Relaxed structures: CrMnRh6

One point defect at a time was put into CrMnRh6: Rh vacancy (site 2 of 2); Cr-on-Rh antisite (site 2 of 2); B interstitial. The perfect cell has 24 atoms. Its lattice was held, and the atoms relaxed.

CrMnRh6 (P-6m2), spin-polarized, relaxed in r2SCAN:
{"group": "P-6m2", "cell": {"a": 5.416, "c": 4.302}, "sites": [["Cr", "1a", 0, 0, 0], ["Mn", "1d", "1/3", "2/3", 0.5], ["Rh", "3j", 0.0011, 0.5005, 0], ["Rh", "3k", 0.3306, 0.1653, 0.5]]}

CrMnRh6 (P-6m2), spin-polarized, relaxed in PBEsol (doubtful):
{"group": "P-6m2", "cell": {"a": 5.329, "c": 4.237}, "sites": [["Cr", "1a", 0, 0, 0], ["Mn", "1d", "1/3", "2/3", 0.5], ["Rh", "3j", 0.0027, 0.5014, 0], ["Rh", "3k", 0.3288, 0.1644, 0.5]]}

A neutral Rh vacancy (site 2 of 2) in CrMnRh6 (P-6m2), 24-atom cell, spin-polarized, relaxed in r2SCAN:
23
Lattice="2.7079 -4.6903 -4.3017 -5.4159 0 -4.3017 2.7079 4.6903 -4.3017" pbc="T T T"
Rh -0.007 -1.549 -10.753
Rh -1.329 0.779 -10.759
Rh -1.361 -2.353 -8.599
Cr 0.012 -0.007 -8.603
Rh 2.73 0.007 -8.619
Rh -1.343 2.363 -8.595
Mn -2.724 -1.554 -6.453
Rh 0.005 -1.582 -6.456
Mn 2.677 -1.608 -6.462
Rh 1.338 0.781 -6.454
Rh -1.335 -3.904 -6.449
Rh -1.339 0.762 -6.448
Mn 0.023 3.176 -6.443
Cr 2.681 -4.675 -4.318
Rh 1.354 -2.368 -4.325
Rh -1.351 -2.335 -4.306
Rh -2.688 0.011 -4.279
Cr -0.027 0.016 -4.285
Rh 2.698 -0.018 -4.31
Rh -1.349 2.322 -4.287
Rh 1.355 2.345 -4.302
Rh -0.008 -1.534 -2.15
Rh 1.324 0.774 -2.152

A neutral Rh vacancy (site 2 of 2) in CrMnRh6 (P-6m2), 24-atom cell, spin-polarized, relaxed in PBEsol (doubtful):
23
Lattice="2.6643 -4.6147 -4.2374 -5.3286 0 -4.2374 2.6643 4.6147 -4.2374" pbc="T T T"
Rh -0.009 -1.519 -10.59
Rh -1.306 0.775 -10.593
Rh 1.341 0.76 -10.591
Rh -1.335 -2.307 -8.459
Cr 0.007 -0.004 -8.475
Rh 2.703 -0.011 -8.489
Rh -1.317 2.329 -8.471
Mn 2.641 -1.568 -6.364
Mn -2.682 -1.528 -6.356
Rh 0.012 -1.541 -6.358
Rh -1.324 0.744 -6.357
Rh 1.311 0.767 -6.36
Mn 0.014 3.112 -6.348
Rh -1.333 -2.305 -4.253
Rh 1.359 -2.345 -4.268
Cr 2.63 -4.597 -4.24
Rh -2.619 -0.004 -4.207
Cr -0.032 0.021 -4.235
Rh 2.653 -0.023 -4.241
Rh -1.304 2.279 -4.223
Rh 1.331 2.308 -4.237
Rh -0.031 -1.483 -2.124
Rh 1.269 0.768 -2.114

A neutral Cr-on-Rh antisite (site 2 of 2) in CrMnRh6 (P-6m2), 24-atom cell, spin-polarized, relaxed in r2SCAN:
24
Lattice="2.7079 -4.6903 -4.3017 -5.4159 0 -4.3017 2.7079 4.6903 -4.3017" pbc="T T T"
Cr 0.028 -0.023 -12.823
Rh -0.007 -1.563 -10.736
Rh 1.361 0.764 -10.742
Rh -1.355 -2.353 -8.583
Cr 0 0 -8.603
Rh 2.762 -0.027 -8.639
Rh -1.359 2.36 -8.619
Cr 1.312 -3.885 -6.453
Mn -2.726 -1.553 -6.453
Rh 0.019 -1.561 -6.465
Rh 1.351 0.788 -6.471
Rh 4.065 0.779 -6.458
Mn -0.034 3.071 -6.469
Mn 2.739 -1.506 -6.436
Rh -1.35 0.78 -6.447
Cr 0.034 -0.013 -4.384
Rh 1.374 -2.363 -4.323
Rh -1.348 -2.34 -4.322
Rh -2.682 -0.008 -4.28
Rh 2.693 -0.003 -4.286
Rh -1.303 2.312 -4.266
Rh 1.357 2.344 -4.302
Rh -0.066 -1.494 -2.157
Rh 1.261 0.804 -2.145

A neutral Cr-on-Rh antisite (site 2 of 2) in CrMnRh6 (P-6m2), 24-atom cell, spin-polarized, relaxed in PBEsol (doubtful):
24
Lattice="2.6643 -4.6147 -4.2374 -5.3286 0 -4.2374 2.6643 4.6147 -4.2374" pbc="T T T"
Rh 0.003 -1.521 -10.584
Rh -1.317 0.756 -10.598
Rh 1.329 0.754 -10.593
Rh -1.339 -2.302 -8.465
Cr -0.003 0.002 -8.475
Rh 2.694 -0.019 -8.51
Cr 5.316 0.004 -8.474
Rh -1.326 2.325 -8.481
Mn -2.667 -1.537 -6.356
Rh 0.011 -1.528 -6.357
Rh -1.313 0.762 -6.352
Rh 1.319 0.758 -6.366
Mn 0.02 3.103 -6.362
Mn 2.652 -1.569 -6.35
Rh 1.351 -2.328 -4.267
Rh -1.34 -2.304 -4.247
Rh -2.637 -0.006 -4.208
Cr -0.01 0.009 -4.238
Rh 2.652 -0.014 -4.231
Rh -1.3 2.291 -4.202
Rh 1.326 2.311 -4.237
Rh -0.036 -1.485 -2.127
Cr -1.323 0.764 -2.119
Rh 1.268 0.774 -2.11

A neutral B interstitial in CrMnRh6 (P-6m2), 24-atom cell, spin-polarized, relaxed in r2SCAN:
25
Lattice="2.7079 -4.6903 -4.3017 -5.4159 0 -4.3017 2.7079 4.6903 -4.3017" pbc="T T T"
Rh -1.336 0.729 -10.712
Rh 1.355 0.706 -10.71
Rh -2.682 -0.076 -8.601
Rh 2.687 -0.057 -8.579
Rh -1.355 2.27 -8.559
Rh 1.343 2.278 -8.561
Rh -1.273 -2.385 -8.512
Cr 0.011 -0.049 -8.546
Cr -2.704 4.456 -8.42
Mn 2.711 -1.482 -6.533
Rh -4.011 0.683 -6.475
Mn -2.702 -1.633 -6.41
Rh 0.008 -1.574 -6.388
Rh -1.351 0.705 -6.417
Rh 1.336 0.742 -6.404
Rh -2.691 3.074 -6.38
Mn -0.011 3.055 -6.42
Rh 2.686 3.088 -6.374
B 2.708 -3.187 -5.315
Rh -2.716 -0.103 -4.287
Cr -0.013 -0.056 -4.279
Rh -1.348 2.274 -4.263
Rh 1.361 2.286 -4.258
Rh 1.273 -2.368 -4.209
Rh -1.412 0.694 -2.156

A neutral B interstitial in CrMnRh6 (P-6m2), 24-atom cell, spin-polarized, relaxed in PBEsol (doubtful):
25
Lattice="2.6643 -4.6147 -4.2374 -5.3286 0 -4.2374 2.6643 4.6147 -4.2374" pbc="T T T"
Rh -1.302 0.703 -10.555
Rh 1.317 0.687 -10.543
Rh -2.633 -0.066 -8.479
Rh -1.249 -2.317 -8.361
Cr 0.004 -0.075 -8.427
Rh 2.654 -0.061 -8.444
Rh -1.322 2.242 -8.432
Rh 1.316 2.259 -8.432
Cr -2.662 4.417 -8.344
Mn 2.662 -1.472 -6.401
Rh -3.95 0.637 -6.393
Mn -2.657 -1.602 -6.298
Rh 0.025 -1.555 -6.282
Rh -1.317 0.689 -6.317
Rh 1.303 0.719 -6.317
Rh -2.655 3.027 -6.302
Mn -0.007 3.01 -6.32
Rh 2.629 3.029 -6.27
B 2.667 -3.121 -5.242
Rh -2.684 -0.094 -4.225
Cr -0.007 -0.084 -4.215
Rh -1.316 2.261 -4.205
Rh 1.318 2.256 -4.192
Rh 1.259 -2.304 -4.116
Rh -1.387 0.658 -2.146
